Relaxed structures from a DFT study of interstitial Fe in WS2 (P63/mmc)

They can include metastable forms and reference structures, such as a clean host or a free molecule. Learned potentials proposed many of the starting structures, and made any amorphous part.

A periodic cell (FeS76W38, charge +2, atomic moments summing to 3.9 μB), relaxed in r2SCAN+rVV10:
115
Lattice="-11.0967 -8.2372 0 -12.6819 5.4914 0 -6.341 0 -12.4942" pbc="T T T"
S -15.85 -7.32 -10.893
S -23.783 -4.569 -10.922
S -20.615 -4.564 -10.923
S -17.435 -4.572 -10.914
S -14.257 -4.563 -10.922
S -25.352 -1.825 -10.921
S -22.192 -1.827 -10.925
S -19.022 -1.833 -10.923
S -15.849 -1.831 -10.922
S -12.679 -1.822 -10.922
S -9.512 -1.827 -10.914
S -23.773 0.921 -10.923
S -20.61 0.908 -10.923
S -17.433 0.906 -10.921
S -14.272 0.919 -10.921
S -11.109 0.922 -10.922
S -7.925 0.92 -10.895
S -19.019 3.663 -10.893
S -15.852 3.663 -10.911
W -14.245 -6.39 -9.358
W -25.363 -3.654 -9.356
W -22.196 -3.654 -9.362
W -19.024 -3.66 -9.358
W -15.847 -3.659 -9.357
W -12.675 -3.652 -9.362
W -23.773 -0.91 -9.362
W -20.607 -0.916 -9.362
W -17.435 -0.919 -9.361
W -14.266 -0.912 -9.361
W -11.096 -0.907 -9.358
W -22.189 1.833 -9.359
W -19.021 1.809 -9.359
W -15.855 1.831 -9.356
W -12.687 1.836 -9.361
W -9.531 1.846 -9.36
W -17.436 -6.39 -9.333
W -7.935 -0.918 -9.335
W -17.425 4.573 -9.331
S -15.838 -7.31 -7.789
S -20.614 -4.57 -7.796
S -17.436 -4.562 -7.787
S -14.256 -4.568 -7.795
S -11.093 -4.571 -7.799
S -25.356 -1.821 -7.795
S -22.192 -1.826 -7.799
S -19.023 -1.829 -7.798
S -15.848 -1.828 -7.798
S -12.68 -1.823 -7.799
S -9.519 -1.831 -7.788
S -20.606 0.911 -7.795
S -17.439 0.908 -7.794
S -14.268 0.916 -7.797
S -11.103 0.925 -7.796
S -7.939 0.926 -7.791
S -19.023 3.648 -7.789
S -15.842 3.658 -7.785
S -12.681 3.667 -7.798
S -17.438 -6.412 -4.695
S -14.278 -6.403 -4.708
S -11.096 -6.394 -4.704
S -22.18 -3.672 -4.702
S -19.017 -3.671 -4.697
S -15.851 -3.662 -4.696
S -12.68 -3.654 -4.699
S -9.514 -3.657 -4.697
S -20.6 -0.915 -4.705
S -17.439 -0.922 -4.694
S -14.271 -0.917 -4.695
S -11.097 -0.916 -4.695
S -7.928 -0.919 -4.694
S -4.763 -0.925 -4.698
S -19.027 1.825 -4.694
S -15.863 1.822 -4.698
S -12.684 1.816 -4.706
S -9.505 1.825 -4.697
S -14.281 4.564 -4.704
W -12.694 -7.318 -3.162
W -22.184 -1.828 -3.158
W -12.683 3.644 -3.16
W -20.588 -4.592 -3.133
W -17.432 -4.582 -3.132
W -14.264 -4.576 -3.137
W -11.098 -4.555 -3.134
W -7.931 -4.579 -3.134
W -19.024 -1.839 -3.135
W -15.853 -1.834 -3.132
W -12.684 -1.827 -3.132
W -9.512 -1.83 -3.131
W -6.347 -1.836 -3.131
W -17.444 0.906 -3.131
W -14.272 0.913 -3.136
W -11.095 0.914 -3.135
W -7.924 0.908 -3.131
W -4.756 0.908 -3.137
W -15.874 3.645 -3.134
S -14.268 -6.409 -1.582
S -11.1 -6.409 -1.6
S -22.194 -3.665 -1.598
S -19.01 -3.668 -1.571
S -15.847 -3.665 -1.572
S -12.687 -3.652 -1.572
S -9.509 -3.654 -1.57
S -6.347 -3.667 -1.57
S -20.608 -0.919 -1.579
S -17.441 -0.924 -1.571
S -14.271 -0.914 -1.571
S -11.098 -0.913 -1.57
S -7.927 -0.919 -1.568
S -4.767 -0.921 -1.572
S -15.862 1.818 -1.571
S -12.684 1.826 -1.579
S -9.504 1.818 -1.57
S -6.336 1.824 -1.571
S -14.269 4.574 -1.601
Fe -12.685 5.487 0.001

A periodic cell (FeS36W18, charge +2, atomic moments summing to 3.9 μB), relaxed in r2SCAN+rVV10:
55
Lattice="9.5115 0 0 4.7557 8.2372 0 0 0 12.4942" pbc="T T T"
S 1.673 0.893 1.466
S 4.826 0.898 1.474
S 7.995 0.89 1.47
S 3.243 3.658 1.478
S 6.406 3.653 1.484
S 9.593 3.656 1.48
S 4.822 6.393 1.48
S 8.001 6.392 1.478
S 11.174 6.395 1.48
W 3.241 1.816 3.037
W 6.404 1.802 3.024
W 9.593 1.796 3.007
W 4.808 4.57 3.045
W 7.995 4.566 3.033
W 11.181 4.572 3.045
W 6.411 7.302 3.039
W 9.584 7.302 3.042
W 12.75 7.296 3.044
S 1.663 0.899 4.591
S 4.828 0.901 4.596
S 8.013 0.909 4.588
S 3.243 3.647 4.603
S 6.4 3.639 4.587
S 9.6 3.616 4.571
S 4.83 6.4 4.608
S 8 6.398 4.601
S 11.17 6.398 4.608
Fe 8.015 2.917 6.159
S 3.177 1.812 7.767
S 6.357 1.824 7.785
S 9.501 1.802 7.78
S 4.756 4.553 7.783
S 7.902 4.558 7.811
S 11.102 4.555 7.776
S 6.34 7.299 7.765
S 9.519 7.302 7.765
S 12.685 7.297 7.777
W 1.606 0.892 9.324
W 4.757 0.894 9.325
W 7.932 0.888 9.35
W 3.175 3.64 9.336
W 9.526 3.647 9.346
W 4.765 6.39 9.336
W 7.937 6.413 9.33
W 11.101 6.39 9.332
W 6.332 3.647 9.368
S 3.174 1.799 10.89
S 6.336 1.798 10.901
S 9.525 1.804 10.891
S 4.745 4.56 10.908
S 7.933 4.57 10.898
S 11.1 4.555 10.898
S 6.35 7.308 10.893
S 9.514 7.307 10.892
S 12.684 7.293 10.899

A periodic cell (FeS76W38, charge +2, atomic moments summing to 3.9 μB), relaxed in r2SCAN+rVV10:
115
Lattice="-11.0967 -8.2372 0 -12.6819 5.4914 0 -6.341 0 -12.4942" pbc="T T T"
S -25.34 -1.837 -10.951
S -22.161 -1.848 -10.953
S -18.977 -1.837 -10.954
S -15.818 -7.32 -10.938
S -23.744 -4.587 -10.942
S -20.576 -4.589 -10.943
S -17.405 -4.579 -10.941
S -14.242 -4.57 -10.943
S -15.819 -1.827 -10.938
S -12.657 -1.826 -10.941
S -9.477 -1.821 -10.948
S -23.759 0.924 -10.948
S -20.56 0.925 -10.95
S -17.397 0.923 -10.941
S -14.233 0.915 -10.937
S -11.064 0.911 -10.937
S -7.89 0.912 -10.938
S -18.979 3.665 -10.94
S -15.816 3.661 -10.938
W -17.403 -6.407 -9.376
W -14.233 -6.402 -9.381
W -25.326 -3.662 -9.38
W -22.159 -3.685 -9.381
W -18.992 -3.663 -9.383
W -15.826 -3.658 -9.377
W -12.67 -3.649 -9.38
W -23.755 -0.923 -9.406
W -20.563 -0.923 -9.411
W -17.405 -0.911 -9.381
W -14.237 -0.912 -9.374
W -11.065 -0.919 -9.378
W -7.888 -0.918 -9.378
W -22.159 1.841 -9.403
W -18.969 1.842 -9.377
W -15.813 1.833 -9.374
W -12.648 1.825 -9.374
W -9.476 1.823 -9.376
W -17.397 4.581 -9.375
S -15.815 -7.316 -7.815
S -20.57 -4.587 -7.818
S -17.41 -4.575 -7.817
S -14.247 -4.573 -7.816
S -11.068 -4.577 -7.845
S -25.329 -1.83 -7.825
S -22.155 -1.83 -7.846
S -18.991 -1.831 -7.828
S -15.825 -1.828 -7.815
S -12.655 -1.823 -7.814
S -9.476 -1.832 -7.822
S -20.574 0.907 -7.844
S -17.394 0.917 -7.814
S -14.233 0.915 -7.811
S -11.062 0.909 -7.814
S -7.889 0.911 -7.815
S -18.98 3.669 -7.814
S -15.812 3.664 -7.813
S -12.649 3.652 -7.815
Fe -22.172 0.017 -6.245
S -17.47 -6.408 -4.685
S -14.309 -6.409 -4.681
S -11.129 -6.4 -4.657
S -22.228 -3.66 -4.674
S -19.048 -3.67 -4.682
S -15.878 -3.665 -4.681
S -12.713 -3.661 -4.669
S -20.636 -0.92 -4.651
S -17.456 -0.92 -4.68
S -14.293 -0.917 -4.679
S -11.134 -0.904 -4.679
S -7.957 -0.906 -4.682
S -4.794 -0.919 -4.683
S -19.056 1.829 -4.673
S -15.888 1.824 -4.681
S -12.718 1.835 -4.681
S -9.545 1.837 -4.683
S -14.309 4.568 -4.682
S -9.552 -3.661 -4.648
W -12.733 -7.334 -3.119
W -20.638 -4.573 -3.118
W -17.466 -4.581 -3.122
W -14.299 -4.581 -3.115
W -11.141 -4.571 -3.086
W -7.948 -4.57 -3.092
W -22.228 -1.842 -3.093
W -19.032 -1.844 -3.117
W -15.877 -1.834 -3.119
W -12.71 -1.829 -3.113
W -9.544 -1.806 -3.116
W -6.378 -1.83 -3.117
W -17.47 0.91 -3.116
W -14.3 0.915 -3.12
W -11.131 0.923 -3.121
W -7.958 0.92 -3.122
W -4.793 0.912 -3.122
W -15.891 3.655 -3.122
W -12.719 3.663 -3.118
S -14.306 -6.415 -1.555
S -19.047 -3.666 -1.555
S -15.884 -3.665 -1.558
S -17.461 -0.922 -1.554
S -14.297 -0.913 -1.556
S -11.127 -0.903 -1.553
S -7.959 -0.906 -1.555
S -4.791 -0.916 -1.559
S -15.885 1.828 -1.558
S -12.717 1.833 -1.558
S -9.543 1.834 -1.559
S -6.373 1.829 -1.559
S -14.31 4.572 -1.556
S -11.143 -6.417 -1.546
S -22.227 -3.671 -1.547
S -12.726 -3.656 -1.542
S -6.364 -3.656 -1.547
S -9.543 -3.644 -1.545
S -20.626 -0.924 -1.549

A periodic cell (FeS36W18, charge +2, net moment 4 μB), relaxed in HSE06:
55
Lattice="9.5115 0 0 4.7557 8.2372 0 0 0 12.4942" pbc="T T T"
S 1.585 0.908 1.626
S 4.755 0.92 1.595
S 7.928 0.922 1.616
S 3.17 3.668 1.594
S 6.344 3.67 1.591
S 9.512 3.669 1.604
S 4.767 6.417 1.626
S 7.928 6.412 1.608
S 11.096 6.412 1.605
W 3.179 1.839 3.141
W 6.324 1.84 3.141
W 4.751 4.562 3.143
W 7.92 4.575 3.15
W 11.095 4.576 3.148
W 9.508 7.326 3.15
W 9.507 1.842 3.166
W 6.349 7.314 3.179
W 12.669 7.318 3.166
S 1.597 0.929 4.701
S 4.757 0.929 4.695
S 7.916 0.927 4.697
S 3.176 3.663 4.696
S 6.336 3.662 4.697
S 9.513 3.672 4.702
S 4.753 6.397 4.704
S 7.94 6.405 4.708
S 11.092 6.408 4.702
S 3.174 1.829 7.785
S 6.327 1.833 7.78
S 9.513 1.84 7.784
S 4.754 4.565 7.785
S 7.931 4.575 7.791
S 11.091 4.574 7.792
S 6.351 7.31 7.79
S 9.51 7.308 7.792
S 12.67 7.308 7.786
W 1.597 0.92 9.321
W 4.759 0.911 9.338
W 7.917 0.924 9.308
W 3.172 3.662 9.34
W 6.346 3.662 9.338
W 9.516 3.675 9.345
W 4.76 6.396 9.321
W 7.943 6.398 9.347
W 11.088 6.398 9.346
S 3.171 1.825 10.883
S 6.339 1.826 10.879
S 9.5 1.82 10.862
S 4.755 4.569 10.884
S 7.922 4.567 10.896
S 11.097 4.569 10.894
S 6.339 7.316 10.872
S 9.511 7.318 10.892
S 12.681 7.33 10.86
Fe 14.263 8.232 12.491

A periodic cell (FeS36W18, charge +1, net moment 3 μB), relaxed in HSE06:
55
Lattice="9.5115 0 0 4.7557 8.2372 0 0 0 12.4942" pbc="T T T"
Fe 3.172 1.834 0.403
S 7.926 0.921 1.648
S 6.343 3.664 1.645
S 9.512 3.664 1.644
S 4.759 6.405 1.648
S 7.928 6.408 1.644
S 11.094 6.406 1.646
S 1.543 0.893 1.68
S 4.796 0.895 1.68
S 3.172 3.707 1.68
W 3.165 1.826 3.233
W 6.349 1.838 3.205
W 9.494 1.837 3.204
W 4.766 4.578 3.205
W 7.924 4.574 3.189
W 11.08 4.58 3.205
W 6.338 7.302 3.204
W 9.507 7.303 3.204
W 12.677 7.318 3.192
S 7.925 0.91 4.749
S 4.751 6.409 4.749
S 11.101 6.409 4.749
S 1.575 0.91 4.752
S 4.765 0.911 4.752
S 3.171 3.671 4.752
S 6.352 3.668 4.751
S 9.504 3.666 4.751
S 7.927 6.399 4.751
S 3.171 1.83 7.738
S 6.36 1.837 7.747
S 9.492 1.835 7.748
S 4.772 4.588 7.747
S 11.08 4.587 7.746
S 6.336 7.302 7.747
S 9.514 7.301 7.746
S 7.927 4.576 7.767
S 12.681 7.32 7.768
W 1.564 0.903 9.267
W 4.786 0.902 9.267
W 7.93 0.92 9.311
W 3.174 3.695 9.268
W 6.344 3.663 9.308
W 9.518 3.662 9.307
W 4.762 6.408 9.311
W 7.93 6.413 9.307
W 11.097 6.408 9.31
S 3.171 1.83 10.725
S 6.332 1.824 10.849
S 9.52 1.823 10.849
S 4.747 4.57 10.85
S 6.34 7.33 10.849
S 7.927 4.575 10.857
S 11.104 4.571 10.851
S 9.511 7.329 10.85
S 12.68 7.319 10.86

A periodic cell (FeS36W18, net moment 2 μB), relaxed in HSE06:
55
Lattice="9.5115 0 0 4.7557 8.2372 0 0 0 12.4942" pbc="T T T"
Fe 3.114 1.798 0.465
S 1.476 0.856 1.572
S 4.81 0.91 1.632
S 7.929 0.923 1.627
S 3.19 3.707 1.631
S 6.35 3.667 1.626
S 9.509 3.666 1.618
S 4.759 6.406 1.627
S 7.931 6.404 1.617
S 11.094 6.405 1.636
W 3.188 1.839 3.174
W 6.35 1.839 3.18
W 9.491 1.847 3.184
W 4.766 4.577 3.178
W 7.928 4.577 3.172
W 11.082 4.562 3.185
W 6.345 7.296 3.179
W 9.494 7.316 3.185
W 12.682 7.322 3.17
S 1.601 0.924 4.709
S 4.759 0.92 4.726
S 7.929 0.913 4.729
S 3.175 3.661 4.725
S 6.352 3.669 4.729
S 9.502 3.669 4.732
S 4.756 6.412 4.725
S 7.929 6.399 4.73
S 11.095 6.406 4.718
S 3.171 1.83 7.771
S 6.356 1.835 7.77
S 9.502 1.832 7.776
S 4.768 4.585 7.772
S 7.928 4.576 7.787
S 11.084 4.583 7.771
S 6.339 7.312 7.774
S 9.513 7.306 7.77
S 12.682 7.321 7.787
W 1.574 0.91 9.309
W 4.782 0.905 9.3
W 7.93 0.92 9.333
W 3.175 3.689 9.302
W 6.344 3.662 9.33
W 9.518 3.661 9.33
W 4.763 6.409 9.332
W 7.931 6.414 9.329
W 11.098 6.408 9.33
S 3.186 1.838 10.796
S 6.331 1.825 10.875
S 9.516 1.824 10.878
S 4.749 4.571 10.875
S 7.926 4.575 10.879
S 11.102 4.573 10.874
S 6.34 7.327 10.876
S 9.513 7.327 10.874
S 12.68 7.319 10.88

A periodic cell (FeS36W18, charge -1, net moment 1 μB), relaxed in HSE06:
55
Lattice="9.5115 0 0 4.7557 8.2372 0 0 0 12.4942" pbc="T T T"
Fe 3.108 1.856 0.506
S 1.513 0.836 1.545
S 3.211 3.743 1.544
S 4.768 0.92 1.591
S 7.921 0.922 1.607
S 6.351 3.668 1.6
S 9.507 3.659 1.585
S 4.757 6.399 1.605
S 7.929 6.4 1.594
S 11.093 6.408 1.608
W 3.166 1.828 3.144
W 7.931 4.574 3.147
W 11.088 4.556 3.144
W 12.682 7.316 3.144
W 6.339 1.85 3.161
W 9.501 1.842 3.155
W 4.779 4.579 3.166
W 6.343 7.294 3.157
W 9.492 7.318 3.152
S 1.595 0.919 4.693
S 4.75 0.921 4.695
S 7.931 0.915 4.697
S 3.175 3.65 4.696
S 6.359 3.669 4.712
S 9.513 3.663 4.699
S 4.755 6.412 4.709
S 7.933 6.4 4.704
S 11.092 6.399 4.686
S 3.173 1.828 7.801
S 6.351 1.836 7.798
S 9.502 1.833 7.796
S 4.764 4.578 7.796
S 7.929 4.577 7.813
S 11.089 4.581 7.798
S 6.337 7.309 7.792
S 9.511 7.312 7.799
S 12.681 7.32 7.81
W 1.577 0.905 9.328
W 4.775 0.91 9.34
W 3.176 3.678 9.333
W 7.931 0.921 9.356
W 6.343 3.665 9.355
W 9.522 3.658 9.353
W 4.763 6.406 9.354
W 7.926 6.418 9.354
W 11.096 6.408 9.353
S 3.181 1.819 10.882
S 6.336 1.828 10.901
S 9.522 1.821 10.9
S 4.747 4.57 10.9
S 7.928 4.577 10.901
S 11.105 4.573 10.899
S 6.34 7.334 10.904
S 9.512 7.326 10.903
S 12.68 7.32 10.902

A periodic cell (FeS36W18, charge -2), relaxed in HSE06:
55
Lattice="9.5115 0 0 4.7557 8.2372 0 0 0 12.4942" pbc="T T T"
Fe 3.161 1.824 0.566
S 1.542 0.895 1.49
S 4.793 0.909 1.494
S 3.181 3.693 1.492
S 7.924 0.928 1.587
S 6.341 3.662 1.573
S 9.515 3.661 1.571
S 4.762 6.402 1.585
S 7.928 6.411 1.571
S 11.097 6.406 1.588
W 3.164 1.826 3.112
W 6.333 1.842 3.134
W 9.507 1.84 3.134
W 4.761 4.564 3.133
W 7.924 4.575 3.122
W 11.088 4.561 3.129
W 6.348 7.313 3.132
W 9.495 7.319 3.13
W 12.68 7.319 3.122
S 1.598 0.923 4.666
S 4.74 0.923 4.666
S 7.925 0.912 4.676
S 3.17 3.645 4.667
S 6.348 3.666 4.678
S 9.507 3.664 4.675
S 4.754 6.408 4.674
S 7.926 6.404 4.674
S 11.098 6.408 4.669
S 3.171 1.832 7.836
S 6.344 1.835 7.822
S 9.508 1.832 7.82
S 4.762 4.574 7.824
S 7.929 4.576 7.834
S 11.092 4.575 7.824
S 6.34 7.316 7.819
S 9.511 7.318 7.823
S 12.682 7.321 7.828
W 1.585 0.914 9.367
W 4.762 0.915 9.37
W 7.929 0.923 9.374
W 3.173 3.668 9.373
W 6.344 3.661 9.375
W 9.522 3.657 9.377
W 4.765 6.407 9.373
W 7.928 6.419 9.375
W 11.097 6.407 9.37
S 6.332 1.826 10.923
S 9.521 1.82 10.926
S 4.751 4.571 10.923
S 7.929 4.577 10.921
S 11.103 4.574 10.924
S 6.34 7.331 10.925
S 9.513 7.328 10.922
S 12.682 7.32 10.918
S 3.162 1.828 10.99

A periodic cell (FeS36W18, charge +2, net moment 4 μB), relaxed in DD-RSH-CAM:
55
Lattice="9.5115 0 0 4.7557 8.2372 0 0 0 12.4942" pbc="T T T"
S 1.589 0.913 1.635
S 4.756 0.921 1.597
S 7.924 0.925 1.627
S 3.171 3.668 1.596
S 6.344 3.67 1.593
S 9.513 3.669 1.605
S 4.766 6.411 1.634
S 7.929 6.412 1.609
S 11.097 6.413 1.606
W 3.181 1.841 3.147
W 6.322 1.84 3.148
W 4.751 4.559 3.149
W 9.507 1.843 3.174
W 7.921 4.575 3.153
W 11.096 4.575 3.152
W 6.349 7.314 3.183
W 9.509 7.326 3.153
W 12.669 7.317 3.173
S 1.598 0.93 4.709
S 4.757 0.928 4.704
S 7.916 0.928 4.706
S 3.176 3.664 4.705
S 6.337 3.663 4.705
S 9.514 3.674 4.71
S 4.754 6.397 4.712
S 7.94 6.405 4.712
S 11.091 6.408 4.709
S 3.176 1.829 7.779
S 6.326 1.833 7.776
S 9.513 1.841 7.775
S 4.753 4.564 7.777
S 7.93 4.574 7.783
S 11.09 4.573 7.783
S 6.351 7.31 7.782
S 9.51 7.309 7.784
S 12.669 7.308 7.779
W 1.598 0.92 9.314
W 4.758 0.911 9.335
W 7.918 0.924 9.305
W 3.171 3.662 9.336
W 6.346 3.663 9.334
W 9.515 3.677 9.339
W 4.76 6.394 9.313
W 7.945 6.397 9.34
W 11.085 6.397 9.34
S 3.17 1.825 10.881
S 6.338 1.825 10.878
S 9.502 1.826 10.854
S 4.754 4.568 10.882
S 7.922 4.567 10.894
S 11.096 4.569 10.892
S 6.343 7.313 10.861
S 9.51 7.316 10.891
S 12.677 7.324 10.852
Fe 14.263 8.232 12.491

A periodic cell (FeS36W18, charge +1, net moment 3 μB), relaxed in DD-RSH-CAM:
55
Lattice="9.5115 0 0 4.7557 8.2372 0 0 0 12.4942" pbc="T T T"
Fe 3.174 1.836 0.377
S 1.542 0.892 1.702
S 4.798 0.894 1.702
S 7.926 0.922 1.661
S 3.172 3.71 1.701
S 6.343 3.664 1.659
S 9.514 3.664 1.658
S 4.76 6.405 1.661
S 7.928 6.409 1.657
S 11.094 6.406 1.659
W 6.351 1.838 3.221
W 9.493 1.837 3.221
W 4.767 4.58 3.221
W 7.925 4.575 3.203
W 11.08 4.582 3.221
W 6.337 7.301 3.221
W 9.509 7.303 3.221
W 12.677 7.318 3.207
W 3.165 1.826 3.253
S 1.573 0.909 4.771
S 4.767 0.911 4.77
S 7.925 0.91 4.766
S 3.172 3.672 4.77
S 6.354 3.669 4.767
S 9.503 3.667 4.767
S 4.75 6.409 4.765
S 7.927 6.398 4.767
S 11.102 6.41 4.766
S 3.17 1.83 7.714
S 6.363 1.838 7.731
S 9.488 1.836 7.732
S 4.775 4.59 7.731
S 11.077 4.589 7.73
S 6.334 7.298 7.731
S 9.514 7.297 7.73
S 7.927 4.576 7.755
S 12.68 7.319 7.756
W 1.562 0.902 9.246
W 4.788 0.901 9.245
W 3.174 3.697 9.245
W 7.929 0.92 9.299
W 6.344 3.663 9.295
W 9.518 3.662 9.294
W 4.762 6.407 9.299
W 7.93 6.413 9.294
W 11.096 6.407 9.297
S 3.171 1.829 10.69
S 6.328 1.822 10.836
S 9.522 1.822 10.836
S 4.744 4.567 10.837
S 7.927 4.575 10.846
S 11.106 4.568 10.837
S 6.34 7.333 10.836
S 9.511 7.332 10.837
S 12.68 7.319 10.849

A periodic cell (FeS36W18, net moment 2 μB), relaxed in DD-RSH-CAM:
55
Lattice="9.5115 0 0 4.7557 8.2372 0 0 0 12.4942" pbc="T T T"
Fe 3.156 1.826 0.413
S 1.504 0.868 1.634
S 7.932 0.923 1.649
S 6.348 3.666 1.65
S 9.504 3.666 1.639
S 4.758 6.408 1.649
S 7.93 6.399 1.639
S 4.818 0.895 1.671
S 3.184 3.725 1.669
S 11.09 6.403 1.661
W 3.189 1.842 3.217
W 6.353 1.837 3.209
W 9.485 1.853 3.209
W 4.767 4.58 3.207
W 7.927 4.577 3.196
W 11.076 4.561 3.212
W 6.346 7.285 3.205
W 9.492 7.31 3.213
W 12.681 7.322 3.192
S 1.591 0.917 4.741
S 11.094 6.405 4.744
S 4.762 0.918 4.76
S 7.93 0.911 4.754
S 3.176 3.667 4.758
S 6.353 3.669 4.756
S 9.494 3.668 4.761
S 4.753 6.412 4.75
S 7.924 6.394 4.759
S 3.17 1.829 7.729
S 6.362 1.837 7.744
S 9.491 1.833 7.747
S 4.773 4.587 7.746
S 11.081 4.586 7.745
S 6.335 7.303 7.746
S 9.514 7.301 7.744
S 7.929 4.577 7.767
S 12.681 7.319 7.768
W 1.566 0.906 9.267
W 4.784 0.903 9.263
W 7.928 0.918 9.312
W 3.175 3.691 9.265
W 6.345 3.664 9.309
W 9.518 3.661 9.308
W 4.761 6.408 9.311
W 7.931 6.414 9.307
W 11.096 6.407 9.311
S 3.172 1.83 10.719
S 6.327 1.824 10.854
S 9.518 1.821 10.854
S 4.746 4.569 10.854
S 7.928 4.576 10.859
S 11.105 4.568 10.852
S 6.339 7.332 10.852
S 9.511 7.332 10.853
S 12.68 7.319 10.864

A periodic cell (FeS36W18, charge -1, net moment 1 μB), relaxed in DD-RSH-CAM:
55
Lattice="9.5115 0 0 4.7557 8.2372 0 0 0 12.4942" pbc="T T T"
Fe 3.154 1.824 0.417
S 1.491 0.871 1.634
S 6.35 3.667 1.636
S 9.512 3.663 1.636
S 7.926 6.401 1.634
S 4.822 0.896 1.652
S 7.921 0.926 1.655
S 3.184 3.718 1.651
S 4.759 6.399 1.651
S 11.093 6.401 1.656
W 3.179 1.843 3.211
W 6.35 1.86 3.213
W 9.487 1.85 3.212
W 4.78 4.573 3.211
W 7.927 4.575 3.194
W 11.08 4.563 3.208
W 6.344 7.293 3.206
W 9.492 7.305 3.206
W 12.676 7.315 3.194
S 1.592 0.918 4.746
S 11.092 6.404 4.742
S 4.758 0.918 4.754
S 7.923 0.911 4.758
S 3.176 3.664 4.758
S 6.361 3.674 4.768
S 9.502 3.668 4.763
S 4.758 6.41 4.754
S 7.926 6.397 4.758
S 3.166 1.832 7.731
S 6.358 1.838 7.737
S 9.494 1.832 7.74
S 4.778 4.584 7.74
S 11.077 4.587 7.743
S 6.328 7.298 7.736
S 9.52 7.302 7.741
S 7.931 4.581 7.772
S 12.679 7.32 7.769
W 1.558 0.888 9.264
W 4.787 0.902 9.264
W 7.925 0.927 9.312
W 3.178 3.702 9.268
W 6.344 3.656 9.31
W 9.526 3.652 9.31
W 4.766 6.401 9.313
W 7.925 6.432 9.307
W 11.095 6.402 9.31
S 3.171 1.835 10.737
S 6.321 1.825 10.862
S 9.527 1.818 10.863
S 4.751 4.563 10.861
S 7.929 4.581 10.857
S 11.106 4.569 10.858
S 6.336 7.335 10.865
S 9.516 7.336 10.856
S 12.677 7.32 10.863

A periodic cell (FeS36W18, charge -2), relaxed in DD-RSH-CAM:
55
Lattice="9.5115 0 0 4.7557 8.2372 0 0 0 12.4942" pbc="T T T"
Fe 3.163 1.827 0.567
S 1.538 0.894 1.489
S 4.8 0.905 1.492
S 3.182 3.702 1.49
S 7.924 0.927 1.589
S 6.342 3.662 1.575
S 9.515 3.662 1.569
S 4.762 6.402 1.586
S 7.928 6.409 1.569
S 11.097 6.407 1.586
W 3.166 1.829 3.123
W 6.336 1.841 3.139
W 9.507 1.841 3.138
W 4.762 4.566 3.138
W 7.925 4.575 3.124
W 11.088 4.561 3.132
W 6.349 7.314 3.136
W 9.494 7.317 3.133
W 12.68 7.318 3.125
S 1.597 0.924 4.673
S 4.741 0.921 4.673
S 7.926 0.912 4.683
S 3.169 3.648 4.674
S 6.348 3.666 4.683
S 9.507 3.663 4.681
S 4.756 6.41 4.681
S 7.924 6.404 4.679
S 11.096 6.407 4.674
S 3.171 1.832 7.831
S 6.344 1.834 7.814
S 9.506 1.832 7.814
S 4.764 4.574 7.816
S 7.93 4.575 7.83
S 11.091 4.575 7.817
S 6.339 7.314 7.812
S 9.513 7.317 7.817
S 12.681 7.32 7.823
W 1.58 0.911 9.361
W 4.766 0.913 9.365
W 7.928 0.923 9.371
W 3.172 3.675 9.369
W 6.343 3.658 9.371
W 9.524 3.655 9.375
W 4.764 6.406 9.371
W 7.928 6.422 9.373
W 11.097 6.405 9.368
S 6.33 1.826 10.926
S 9.52 1.819 10.927
S 4.751 4.57 10.924
S 7.928 4.577 10.92
S 11.102 4.574 10.926
S 6.338 7.331 10.926
S 9.513 7.328 10.923
S 12.681 7.32 10.919
S 3.159 1.831 10.979

A periodic cell (FeS36W18, charge -2), relaxed in DD-RSH-CAM:
55
Lattice="9.5115 0 0 4.7557 8.2372 0 0 0 12.4942" pbc="T T T"
Fe 3.154 1.83 0.411
S 1.503 0.869 1.626
S 4.815 0.894 1.646
S 3.185 3.728 1.646
S 6.348 3.665 1.629
S 9.513 3.663 1.627
S 7.929 6.403 1.63
S 7.922 0.925 1.655
S 4.765 6.401 1.652
S 11.087 6.4 1.655
W 3.165 1.846 3.208
W 6.351 1.866 3.211
W 9.493 1.854 3.207
W 4.787 4.574 3.212
W 7.926 4.575 3.192
W 11.077 4.566 3.206
W 6.355 7.287 3.209
W 9.489 7.297 3.209
W 12.673 7.31 3.192
S 1.587 0.915 4.748
S 4.753 0.92 4.749
S 11.09 6.403 4.744
S 7.926 0.911 4.753
S 3.175 3.67 4.758
S 6.361 3.672 4.772
S 9.502 3.667 4.76
S 4.756 6.41 4.754
S 7.927 6.391 4.765
S 6.361 1.842 7.743
S 9.497 1.829 7.74
S 4.777 4.584 7.746
S 11.058 4.597 7.726
S 6.331 7.306 7.736
S 9.515 7.275 7.723
S 3.194 1.838 7.752
S 7.928 4.579 7.771
S 12.68 7.321 7.768
W 4.819 0.842 9.269
W 1.563 0.895 9.266
W 7.929 0.93 9.313
W 3.142 3.745 9.27
W 6.344 3.662 9.312
W 9.524 3.653 9.31
W 4.768 6.405 9.311
W 7.925 6.428 9.31
W 11.078 6.397 9.312
S 3.194 1.838 10.723
S 6.329 1.829 10.861
S 9.53 1.816 10.863
S 4.747 4.567 10.859
S 7.927 4.58 10.861
S 11.086 4.578 10.878
S 6.335 7.344 10.866
S 9.507 7.312 10.884
S 12.681 7.322 10.868
